Relaxed structures from a DFT study of interstitial Pt in Si2ON2 (Cmc21)

They can include metastable forms and reference structures, such as a clean host or a free molecule. Learned potentials proposed many of the starting structures, and made any amorphous part.

A periodic cell (N32O16PtSi32, charge +1, atomic moments summing to 0.9 μB), relaxed in r2SCAN:
81
Lattice="8.8846 -5.5009 0 -8.8846 -5.5009 0 0 -5.5009 -9.712" pbc="T T T"
O 0.007 -15.43 -9.473
O 4.403 -12.571 -9.45
O 0.002 -9.742 -9.467
O -4.402 -12.576 -9.449
Pt -0.019 -13.059 -9.259
N -2.427 -14.425 -8.973
N 2.446 -14.435 -8.972
N -6.911 -11.715 -8.963
N -1.802 -11.712 -8.966
N 1.794 -11.727 -8.968
N 6.915 -11.708 -8.963
N -2.551 -8.954 -8.975
N 2.556 -8.963 -8.975
Si -6.054 -9.081 -7.287
Si -2.913 -9.071 -7.291
Si 2.92 -9.076 -7.292
Si 6.063 -9.076 -7.288
Si -1.569 -6.346 -7.291
Si 1.574 -6.35 -7.291
Si -1.547 -11.802 -7.212
Si 1.552 -11.807 -7.212
O -4.484 -9.401 -7.071
O 4.494 -9.399 -7.077
O 0.002 -6.699 -7.079
O 0.003 -11.957 -6.724
N -2.474 -13.068 -6.536
N 2.478 -13.074 -6.536
N -6.974 -10.325 -6.549
N -2.003 -10.299 -6.527
N 2.013 -10.306 -6.528
N 6.982 -10.319 -6.55
N -2.524 -7.565 -6.545
N 2.527 -7.571 -6.546
Si -1.569 -10.154 -4.863
Si 1.577 -10.158 -4.864
Si -6.026 -7.423 -4.858
Si -2.888 -7.417 -4.87
Si 2.894 -7.421 -4.871
Si 6.032 -7.419 -4.858
Si -1.564 -4.673 -4.869
Si 1.571 -4.678 -4.868
O 0.005 -9.808 -4.647
O -4.458 -7.098 -4.621
O 4.463 -7.098 -4.621
O 0.004 -4.364 -4.594
N -1.928 -11.674 -4.113
N 1.933 -11.68 -4.113
N -6.392 -8.936 -4.112
N -2.502 -8.921 -4.109
N 2.51 -8.926 -4.109
N 6.4 -8.931 -4.112
N -1.974 -6.171 -4.123
N 1.978 -6.177 -4.123
Si -1.577 -6.326 -2.468
Si 1.579 -6.331 -2.468
Si -2.875 -9.083 -2.446
Si 2.879 -9.086 -2.446
Si -7.311 -6.344 -2.443
Si 7.316 -6.34 -2.443
Si -2.869 -3.583 -2.445
Si 2.874 -3.589 -2.444
O 0.001 -6.662 -2.295
O 0.002 -12.166 -2.171
O -4.442 -9.418 -2.181
O 4.447 -9.415 -2.181
N -1.946 -10.326 -1.691
N 1.955 -10.332 -1.691
N -6.369 -7.578 -1.682
N -2.498 -7.564 -1.693
N 2.496 -7.57 -1.691
N 6.371 -7.572 -1.682
N -1.932 -4.824 -1.679
N 1.937 -4.83 -1.678
Si -2.85 -7.429 -0.026
Si 2.852 -7.436 -0.024
Si -7.279 -4.734 -0.027
Si 7.292 -4.73 -0.029
Si -1.553 -4.623 -0.022
Si 1.555 -4.632 -0.02
Si -2.909 -1.93 -0.015
Si 2.91 -1.938 -0.015

A periodic cell (N32O16PtSi32, charge -1, atomic moments summing to 0.7 μB), relaxed in r2SCAN:
81
Lattice="8.8846 -5.5009 0 -8.8846 -5.5009 0 0 -5.5009 -9.712" pbc="T T T"
O 0.003 -15.331 -9.545
O -4.487 -12.6 -9.519
O 4.491 -12.598 -9.519
O 0.002 -9.817 -9.529
N -2.566 -14.46 -9
N 2.572 -14.461 -9
N -6.97 -11.688 -8.984
N 6.974 -11.687 -8.984
N -2.078 -11.632 -8.961
N 2.08 -11.635 -8.962
N -2.476 -8.926 -8.978
N 2.482 -8.928 -8.978
Pt 0.003 -12.828 -8.799
Si -5.995 -9.072 -7.304
Si -2.844 -9.113 -7.306
Si 2.849 -9.114 -7.306
Si 6 -9.07 -7.304
Si -1.572 -6.333 -7.304
Si 1.576 -6.333 -7.304
Si -1.372 -11.915 -7.211
Si 1.377 -11.916 -7.211
O -4.424 -9.412 -7.054
O 4.429 -9.41 -7.054
O 0.002 -6.643 -7.043
N -6.923 -10.325 -6.559
N -1.901 -10.329 -6.566
N 1.907 -10.331 -6.566
N 6.928 -10.324 -6.559
N -2.491 -7.579 -6.56
N 2.495 -7.58 -6.56
N -2.504 -13.081 -6.54
N 2.509 -13.082 -6.54
O 0.002 -11.985 -6.182
Si -1.537 -10.188 -4.894
Si 1.542 -10.189 -4.894
Si -6.011 -7.425 -4.881
Si -2.864 -7.44 -4.888
Si 2.869 -7.441 -4.889
Si 6.016 -7.424 -4.881
Si -1.574 -4.676 -4.889
Si 1.58 -4.677 -4.888
O -4.433 -7.122 -4.626
O 4.438 -7.122 -4.627
O 0.003 -4.373 -4.648
O 0.003 -9.792 -4.527
N -1.983 -11.67 -4.111
N 1.988 -11.671 -4.111
N -6.396 -8.936 -4.122
N -2.492 -8.944 -4.133
N 2.497 -8.945 -4.133
N 6.403 -8.935 -4.122
N -1.954 -6.185 -4.133
N 1.959 -6.187 -4.133
Si -2.876 -9.081 -2.466
Si 2.88 -9.083 -2.466
Si -7.305 -6.322 -2.463
Si -1.577 -6.338 -2.461
Si 1.581 -6.338 -2.462
Si 7.309 -6.32 -2.463
Si -2.851 -3.581 -2.454
Si 2.855 -3.582 -2.454
O 0.002 -6.679 -2.254
O 0.002 -12.121 -2.227
O -4.452 -9.394 -2.216
O 4.457 -9.394 -2.216
N -1.966 -10.324 -1.695
N 1.97 -10.325 -1.695
N -6.42 -7.582 -1.697
N -2.502 -7.574 -1.695
N 2.506 -7.575 -1.695
N 6.424 -7.58 -1.697
N -1.933 -4.827 -1.706
N 1.937 -4.828 -1.706
Si -2.912 -7.416 -0.019
Si 2.916 -7.417 -0.02
Si -7.286 -4.672 -0.029
Si -1.577 -4.679 -0.021
Si 1.581 -4.68 -0.021
Si 7.292 -4.671 -0.03
Si -2.828 -1.93 -0.027
Si 2.833 -1.932 -0.027

A periodic cell (N64O32PtSi64, charge +2), relaxed in r2SCAN:
161
Lattice="-8.8846 0 9.712 8.8846 0 9.712 -8.8846 11.0019 0" pbc="T T T"
N -2.214 2.216 0.75
N -6.373 7.527 0.755
Si -6.025 7.393 2.432
Si -7.306 10.139 2.438
Si -10.45 10.196 2.441
Si -2.794 1.969 2.465
Si -1.568 4.739 2.551
O -8.888 9.846 2.649
O -4.449 7.097 2.678
N 1.952 0.649 3.187
N -1.887 0.724 3.188
N -2.509 3.478 3.209
N -6.936 6.144 3.183
N -6.398 8.898 3.192
Si -6.007 3.55 4.845
Si 1.588 0.795 4.868
Si -1.546 0.851 4.883
Si -2.872 3.611 4.9
Si -7.303 6.301 4.854
Si -1.558 6.373 4.884
Si -6.015 9.047 4.865
Si -11.752 9.1 4.859
O 0.026 1.162 5.119
O -4.446 3.907 5.121
O -8.866 6.651 5.121
O -4.45 9.404 5.109
N -6.353 2.033 5.596
N 2.53 2.031 5.613
N -2.479 2.096 5.622
N -6.95 4.778 5.599
N -1.94 4.856 5.627
N -6.364 7.528 5.616
N -2.482 7.609 5.628
N -10.827 10.344 5.612
N -6.952 10.28 5.616
Si -5.995 1.884 7.263
Si -2.86 1.939 7.297
Si 2.881 1.885 7.29
Si -7.316 4.63 7.264
Si 1.566 4.643 7.283
Si -1.572 4.691 7.303
Si -11.757 7.446 7.273
Si -6.002 7.383 7.288
Si -2.865 7.444 7.293
Si -7.318 10.136 7.29
Si -10.455 10.185 7.287
O -4.428 1.59 7.538
O -8.901 4.333 7.512
O -0.006 4.325 7.544
O -4.428 7.086 7.547
O -8.892 9.832 7.539
O 4.463 1.57 7.551
N -6.904 0.632 8.029
N 1.95 0.645 8.038
N -1.93 0.698 8.04
N -6.417 3.376 8.037
N 2.512 3.405 8.032
N -2.535 3.465 8.046
N -6.923 6.119 8.05
N 1.952 6.149 8.034
N -10.815 6.202 8.041
N -1.921 6.213 8.041
N -11.392 8.947 8.043
N -6.399 8.883 8.044
N -2.511 8.969 8.039
Si -7.186 0.754 9.7
Si -1.581 0.848 9.716
Si 1.561 0.783 9.708
Si 7.368 0.781 9.655
Si -6.033 3.518 9.698
Si 2.842 3.543 9.708
Si -2.913 3.616 9.72
Si -7.332 6.295 9.7
Si -1.559 6.344 9.714
Si 1.578 6.298 9.706
Si -10.424 6.42 9.687
Si -14.896 9.023 9.704
Si -6.016 9.024 9.712
Si -11.768 9.098 9.712
Si -2.879 9.088 9.71
O -0.003 1.142 9.969
O -8.797 1.201 9.979
O 4.442 3.862 10.012
O -4.506 3.979 9.982
O 0.014 6.636 9.966
O -8.87 6.729 9.957
O -13.34 9.401 9.961
O -4.45 9.385 9.973
Pt -9.285 3.259 10.275
N 2.498 2.029 10.446
N -7.235 4.631 10.439
N -6.315 2.006 10.47
N -2.532 2.094 10.454
N -10.693 4.814 10.48
N -1.968 4.843 10.47
N 1.946 4.788 10.462
N -6.341 7.472 10.462
N -11.401 7.569 10.473
N -2.462 7.603 10.469
N -15.831 10.261 10.466
N -10.837 10.333 10.465
N -6.955 10.263 10.457
N -1.957 10.368 10.466
Si -2.859 1.94 12.138
Si 2.908 1.892 12.105
Si 1.582 4.635 12.137
Si -1.558 4.686 12.134
Si -5.968 7.394 12.143
Si -2.834 7.447 12.14
Si -7.299 10.142 12.136
Si -10.447 10.194 12.135
O 4.525 1.602 12.185
Si -5.987 1.88 12.164
Si -7.331 4.645 12.221
Si -11.779 7.468 12.155
O -4.421 1.587 12.424
O 0.007 4.317 12.373
O -4.397 7.095 12.385
O -8.878 9.857 12.395
O -8.894 4.48 12.652
N 2.017 0.644 12.887
N -1.913 0.711 12.88
N -6.395 3.391 12.898
N 2.533 3.393 12.879
N -2.507 3.458 12.88
N -6.871 6.144 12.893
N -10.857 6.242 12.924
N -1.896 6.211 12.881
N -6.377 8.895 12.884
N -11.399 8.972 12.894
N -2.501 8.97 12.894
Si -2.87 3.603 14.548
Si 1.597 0.8 14.551
Si -1.546 0.854 14.55
Si -6.008 3.55 14.582
Si -7.293 6.308 14.566
Si -1.553 6.356 14.555
Si -6.004 9.049 14.56
Si -11.761 9.107 14.571
O 0.03 1.154 14.794
O -4.443 3.905 14.809
O -8.861 6.673 14.788
O -4.441 9.408 14.813
N -2.478 2.097 15.309
N -6.956 4.785 15.318
N -1.951 4.849 15.303
N -6.355 7.535 15.317
N -2.482 7.59 15.319
N -6.945 10.284 15.306
N -10.829 10.353 15.311
Si -2.873 1.939 16.963
Si -1.576 4.706 16.959
Si -6.005 7.388 16.992
Si -7.305 10.129 16.976
Si -10.452 10.178 16.97
O -4.429 7.078 17.246
O -8.886 9.856 17.248
N -1.902 0.719 17.728
N -2.557 3.485 17.703
N -6.39 8.895 17.746
Si -2.912 3.649 19.352

A periodic cell (N64O32PtSi64), relaxed in r2SCAN:
161
Lattice="-8.8846 0 9.712 8.8846 0 9.712 -8.8846 11.0019 0" pbc="T T T"
N -6.383 7.57 0.755
Si -2.876 1.926 2.432
Si -6.015 7.425 2.429
Si -7.313 10.176 2.428
Si -1.468 4.656 2.516
O -4.448 7.092 2.688
O -8.885 9.852 2.672
N -1.943 0.685 3.181
N 1.944 0.684 3.182
N -2.496 3.431 3.18
N -6.947 6.186 3.179
N -6.387 8.935 3.183
Si -6.006 3.577 4.85
Si -1.572 0.829 4.856
Si 1.572 0.829 4.857
Si -2.86 3.579 4.856
Si -7.309 6.331 4.853
Si -1.561 6.337 4.859
Si -11.754 9.082 4.856
Si -6.015 9.082 4.856
O 0 1.143 5.103
O -4.435 3.894 5.096
O -8.884 6.643 5.103
O -4.444 9.407 5.102
N -6.386 2.069 5.608
N -2.492 2.071 5.615
N 2.492 2.07 5.615
N -6.916 4.827 5.604
N -1.955 4.831 5.616
N -6.39 7.573 5.611
N -2.508 7.57 5.61
N -10.831 10.322 5.612
N -6.939 10.321 5.613
Si -6.01 1.92 7.278
Si -2.864 1.922 7.286
Si 2.863 1.921 7.287
Si -7.306 4.669 7.268
Si -1.574 4.679 7.282
Si 1.573 4.679 7.282
Si -11.745 7.42 7.284
Si -6.025 7.42 7.284
Si -2.88 7.422 7.282
Si -10.457 10.172 7.285
Si -7.313 10.172 7.285
Si -1.574 10.172 7.282
O -8.885 4.294 7.422
O -4.439 1.6 7.529
O 4.439 1.6 7.529
O -0.001 4.36 7.528
O -4.453 7.093 7.532
O -8.885 9.853 7.523
N -6.94 0.684 8.037
N -1.945 0.678 8.042
N 1.945 0.677 8.042
N -6.373 3.437 8.037
N -2.492 3.432 8.04
N 2.49 3.431 8.04
N -10.799 6.18 8.036
N -6.968 6.179 8.038
N -1.95 6.186 8.041
N 1.95 6.186 8.041
N -11.379 8.928 8.042
N -6.39 8.928 8.043
N -2.503 8.934 8.037
Si -7.308 0.826 9.711
Si -1.572 0.821 9.713
Si 1.571 0.821 9.714
Si 7.307 0.826 9.71
Si -5.978 3.563 9.706
Si -2.849 3.578 9.713
Si 2.847 3.578 9.713
Si 5.976 3.563 9.705
Si -1.571 6.333 9.711
Si 1.571 6.333 9.711
Si -10.41 6.391 9.705
Si -7.36 6.391 9.706
Si -14.899 9.079 9.711
Si -11.762 9.08 9.714
Si -6.007 9.08 9.715
Si -2.87 9.08 9.711
O -8.884 7.004 9.902
O 0 1.149 9.957
O -8.885 1.155 9.957
O -4.422 3.914 9.963
O 4.42 3.913 9.962
O 0 6.666 9.952
O -13.332 9.42 9.955
O -4.438 9.42 9.955
Pt -8.89 4.222 10.22
N -6.364 2.06 10.462
N -2.495 2.066 10.468
N 2.494 2.066 10.468
N 6.363 2.06 10.461
N -10.883 4.835 10.49
N -6.894 4.833 10.492
N -1.929 4.821 10.467
N 1.928 4.82 10.468
N -11.422 7.56 10.463
N -6.346 7.56 10.464
N -2.502 7.57 10.467
N -15.831 10.318 10.465
N -10.827 10.314 10.469
N -6.943 10.314 10.47
N -1.939 10.319 10.464
Si -6.008 1.925 12.145
Si -2.866 1.921 12.141
Si 2.866 1.921 12.141
Si -1.569 4.674 12.142
Si 1.568 4.674 12.142
Si -11.761 7.417 12.142
Si -6.007 7.418 12.143
Si -2.868 7.425 12.141
Si -10.457 10.169 12.142
Si -7.313 10.169 12.143
Si -1.572 10.176 12.14
Si -7.411 4.657 12.231
O -4.437 1.596 12.389
O 4.438 1.598 12.389
O -0.001 4.344 12.396
O -4.436 7.093 12.4
O -8.885 9.847 12.395
N -1.939 0.681 12.894
N 1.94 0.681 12.894
N -6.384 3.431 12.893
N -2.5 3.434 12.891
N 2.5 3.434 12.892
N -10.809 6.196 12.89
N -6.957 6.196 12.892
N -1.937 6.187 12.891
N -11.392 8.933 12.892
N -6.378 8.933 12.893
N -2.498 8.936 12.894
O -8.882 4.398 12.987
Si -1.571 0.826 14.567
Si 1.571 0.826 14.567
Si -6.022 3.579 14.57
Si -2.878 3.577 14.562
Si -7.322 6.338 14.573
Si -1.574 6.331 14.565
Si -11.758 9.078 14.566
Si -6.011 9.079 14.567
O 0 1.152 14.816
O -4.448 3.894 14.81
O -4.44 9.408 14.814
O -8.884 6.689 14.855
N -2.498 2.069 15.32
N -6.929 4.83 15.328
N -1.968 4.827 15.316
N -6.376 7.57 15.323
N -2.494 7.574 15.322
N -10.829 10.319 15.322
N -6.94 10.319 15.322
Si -2.875 1.92 16.989
Si -1.579 4.669 16.98
Si -6.005 7.422 16.995
Si -7.312 10.172 16.995
O -4.431 7.092 17.244
O -8.885 9.852 17.243
N -1.945 0.684 17.749
N -2.513 3.437 17.747
N -6.381 8.934 17.749

A periodic cell (N64O32PtSi64, charge -2), relaxed in r2SCAN:
161
Lattice="-8.8846 0 9.712 8.8846 0 9.712 -8.8846 11.0019 0" pbc="T T T"
N -6.385 7.573 0.758
Si -2.859 1.935 2.424
Si -6.016 7.421 2.436
Si -7.309 10.177 2.415
Si -1.597 4.697 2.451
O -8.886 9.853 2.648
O -4.443 7.108 2.674
N -1.943 0.683 3.176
N 1.944 0.68 3.176
N -2.459 3.418 3.207
N -6.946 6.19 3.187
N -6.386 8.942 3.174
Si -1.57 0.825 4.848
Si 1.569 0.823 4.849
Si -5.993 3.61 4.885
Si -2.834 3.568 4.869
Si -7.294 6.298 4.888
Si -1.572 6.343 4.875
Si -11.75 9.087 4.851
Si -6.02 9.084 4.851
O 0 1.149 5.081
O -4.398 3.857 5.086
O -8.884 6.604 5.087
O -4.445 9.418 5.088
N -6.364 2.067 5.604
N -2.459 2.067 5.626
N 2.46 2.065 5.626
N -1.925 4.823 5.625
N -6.399 7.597 5.601
N -2.504 7.58 5.621
N -10.83 10.33 5.609
N -6.942 10.327 5.609
N -6.77 4.884 5.661
O -8.886 4.078 6.546
Si -5.971 1.93 7.274
Si -2.846 1.911 7.291
Si 2.846 1.909 7.291
Si -10.285 4.589 7.345
Si -7.486 4.587 7.345
Si -1.573 4.68 7.3
Si 1.572 4.679 7.3
Si -11.73 7.409 7.274
Si -6.04 7.407 7.274
Si -2.886 7.43 7.29
Si -10.459 10.166 7.285
Si -7.312 10.164 7.285
Si -1.579 10.185 7.282
O -4.406 1.531 7.511
O 4.406 1.53 7.51
O -4.453 7.106 7.522
O -8.886 9.835 7.513
O -0.001 4.367 7.562
N -6.923 0.689 8.029
N -1.914 0.68 8.045
N 1.915 0.677 8.045
N -6.263 3.442 8
N -2.484 3.424 8.046
N 2.483 3.423 8.046
N -10.768 6.208 7.996
N -7.002 6.204 7.996
N -1.956 6.189 8.049
N 1.956 6.187 8.05
N -11.395 8.941 8.029
N -6.377 8.939 8.029
N -2.499 8.939 8.043
Pt -8.886 4.292 9.25
Si -7.303 0.839 9.699
Si -1.568 0.812 9.723
Si 1.569 0.81 9.723
Si 7.303 0.842 9.698
Si -5.986 3.594 9.69
Si -2.844 3.57 9.723
Si 2.843 3.568 9.723
Si -10.336 6.289 9.672
Si -7.434 6.286 9.672
Si -1.574 6.332 9.722
Si 1.574 6.33 9.722
Si -11.741 9.046 9.71
Si -6.03 9.043 9.71
Si -14.887 9.082 9.714
Si -2.884 9.084 9.714
O 0 6.668 9.949
O -8.884 1.121 9.951
O 0 1.14 9.98
O -4.407 3.872 9.975
O 4.406 3.87 9.976
O -13.317 9.405 9.956
O -4.454 9.403 9.956
O -8.885 6.982 10.127
N -11.391 7.538 10.439
N -6.379 7.535 10.439
N -6.392 2.082 10.464
N -2.478 2.062 10.479
N 2.478 2.06 10.479
N 6.394 2.085 10.464
N -1.926 4.819 10.475
N 1.924 4.817 10.475
N -2.499 7.576 10.47
N -15.814 10.328 10.458
N -10.828 10.308 10.469
N -6.943 10.305 10.469
N -1.958 10.332 10.458
N -10.995 4.874 10.552
N -6.777 4.87 10.552
Si -6.026 1.933 12.136
Si -11.75 7.416 12.107
Si -6.02 7.413 12.107
Si -2.869 7.423 12.147
Si -10.461 10.172 12.142
Si -7.31 10.169 12.142
Si -1.578 10.178 12.127
Si -2.872 1.936 12.151
Si 2.872 1.933 12.151
Si -7.29 4.695 12.163
Si -1.574 4.679 12.161
Si 1.573 4.677 12.161
O -4.451 1.611 12.377
O 4.451 1.61 12.375
O -0.001 4.342 12.394
O -8.886 4.404 12.362
O -4.442 7.107 12.386
O -8.886 9.865 12.398
N -1.954 0.683 12.897
N 1.954 0.68 12.896
N -6.428 3.415 12.919
N -2.511 3.443 12.907
N 2.51 3.441 12.907
N -10.84 6.198 12.927
N -6.929 6.195 12.928
N -1.938 6.193 12.898
N -11.383 8.927 12.89
N -6.389 8.924 12.89
N -2.502 8.944 12.885
Si -1.579 0.843 14.571
Si 1.579 0.84 14.57
Si -6.051 3.566 14.581
Si -2.893 3.613 14.597
Si -7.312 6.34 14.587
Si -1.591 6.301 14.6
Si -11.758 9.083 14.561
Si -6.013 9.081 14.561
O 0 1.138 14.802
O -4.488 3.858 14.797
O -8.884 6.676 14.838
O -4.441 9.418 14.8
N -2.52 2.071 15.316
N -6.961 4.821 15.337
N -6.38 7.577 15.333
N -2.485 7.6 15.312
N -10.834 10.325 15.321
N -6.938 10.322 15.32
N -2.117 4.888 15.373
Si -2.914 1.933 16.986
Si -6 7.428 17.002
Si -7.308 10.182 16.994
O -4.432 7.106 17.234
O -8.886 9.867 17.241
N -1.961 0.693 17.741
N -2.625 3.446 17.712
N -6.387 8.937 17.755
Si -2.899 3.596 19.402

A periodic cell (N64O32PtSi64, charge -4), relaxed in r2SCAN:
161
Lattice="-8.8846 0 9.712 8.8846 0 9.712 -8.8846 11.0019 0" pbc="T T T"
N -6.376 7.531 0.741
Pt 0.081 1.385 1.947
Si -10.192 10.341 2.322
Si -2.898 1.936 2.407
Si -1.65 4.732 2.447
Si -6.052 7.444 2.426
Si -7.47 10.193 2.381
O -4.474 7.112 2.65
O -8.871 9.436 2.858
N -2.563 3.468 3.175
N -6.944 6.173 3.193
N -6.391 8.935 3.162
N 2.146 0.547 3.259
N -2.099 0.683 3.262
Si -1.563 6.358 4.846
Si -11.741 9.129 4.787
Si -6.037 9.059 4.828
Si -1.584 0.836 4.86
Si 1.615 0.787 4.857
Si -6.025 3.548 4.871
Si -2.873 3.596 4.854
Si -7.316 6.306 4.868
O 0.018 1.077 5.065
O -4.452 3.881 5.116
O -8.888 6.614 5.124
O -4.461 9.381 5.113
N -6.365 2.025 5.599
N -2.417 2.126 5.634
N 2.456 2.079 5.609
N -6.946 4.792 5.623
N -1.975 4.854 5.608
N -6.399 7.545 5.625
N -2.498 7.591 5.607
N -10.852 10.349 5.639
N -6.935 10.285 5.643
Si 1.563 4.668 7.243
Si -5.972 1.846 7.283
Si 2.825 1.932 7.266
Si -2.814 1.957 7.285
Si -7.306 4.626 7.31
Si -1.577 4.705 7.27
Si -11.755 7.448 7.266
Si -6.039 7.378 7.309
Si -2.88 7.441 7.274
Si -7.311 10.141 7.301
Si -10.461 10.186 7.288
Si -1.601 10.222 7.308
O -4.371 1.624 7.466
O 4.395 1.661 7.496
O -8.901 4.345 7.492
O -0.013 4.364 7.512
O -4.449 7.08 7.513
O -8.893 9.838 7.544
N -1.906 0.706 8.049
N 1.935 0.662 8.043
N -6.354 3.372 7.996
N 2.433 3.416 8.045
N 1.963 6.145 8.033
N -10.825 6.207 8.035
N -1.948 6.201 8.032
N -2.514 8.933 8.016
N -11.39 8.952 8.046
N -6.73 0.561 8.059
N 6.783 0.648 8.069
N -2.471 3.46 8.051
N -6.928 6.121 8.09
N -6.413 8.889 8.058
O -8.841 1.297 8.963
Si -1.57 0.846 9.724
Si 1.579 0.793 9.716
Si -7.417 0.856 9.75
Si -5.981 3.506 9.683
Si -2.87 3.623 9.714
Si 2.832 3.57 9.704
Si 5.969 3.578 9.706
Si -10.461 6.337 9.718
Si 1.577 6.312 9.696
Si -1.575 6.363 9.705
Si -6.022 9.002 9.732
Si -14.932 9.062 9.695
Si -11.772 9.094 9.713
Si -2.864 9.117 9.696
Si 7.504 0.907 9.777
Si -7.316 6.191 9.812
O -4.434 4.003 9.911
O 4.392 3.953 9.927
O 0.008 6.655 9.925
O -13.346 9.391 9.939
O -4.458 9.384 9.934
O 0.007 1.136 9.983
O -8.889 6.627 9.968
N -6.117 1.941 10.375
N 6.272 2.066 10.424
N -7.1 4.591 10.407
N -2.482 7.598 10.445
N -15.898 10.249 10.418
N -1.895 10.315 10.39
N -2.481 2.108 10.467
N 2.481 2.057 10.465
N -10.888 4.841 10.472
N -1.928 4.848 10.466
N 1.902 4.798 10.47
N -6.363 7.487 10.473
N -11.382 7.594 10.472
N -10.851 10.344 10.475
N -6.95 10.28 10.46
Si -7.871 3.67 11.798
Si -5.953 1.835 12.112
Si 2.836 1.922 12.144
Si -2.829 1.955 12.149
Si -1.581 4.726 12.145
Si 1.56 4.676 12.149
Si -11.797 7.465 12.141
Si -2.826 7.537 12.134
Si -10.455 10.193 12.147
Si -7.3 10.15 12.143
Si -5.996 7.371 12.177
O -4.368 1.593 12.435
O 4.401 1.636 12.386
O -0.014 4.364 12.394
O -4.382 7.175 12.357
O -8.888 9.829 12.37
O -8.967 4.662 12.527
N -6.436 3.328 12.838
N -2.464 9.039 12.85
N -1.882 0.72 12.892
N 1.9 0.684 12.883
N 2.466 3.428 12.907
N -2.485 3.47 12.897
N -10.929 6.228 12.918
N -6.864 6.215 12.904
N -1.925 6.237 12.886
N -11.417 8.976 12.894
N -6.331 8.966 12.871
Si -6.08 3.582 14.473
Si -7.297 6.31 14.461
Si 1.572 0.796 14.574
Si -1.571 0.851 14.588
Si -2.909 3.596 14.564
Si -1.585 6.358 14.562
Si -6.008 9.049 14.555
Si -11.768 9.101 14.579
O 0.005 1.16 14.834
O -4.489 3.885 14.751
O -8.883 6.655 14.816
O -4.436 9.396 14.82
N -2.509 2.094 15.324
N -6.967 4.803 15.298
N -1.993 4.85 15.321
N -6.399 7.556 15.325
N -2.479 7.616 15.312
N -10.846 10.343 15.318
N -6.95 10.287 15.305
Si -2.894 1.914 17.015
Si -1.591 4.683 16.992
Si -6.024 7.4 16.97
Si -7.297 10.165 17.002
O -4.436 7.096 17.226
O -8.897 9.884 17.191
N -2.533 3.457 17.742
N -6.42 8.871 17.744
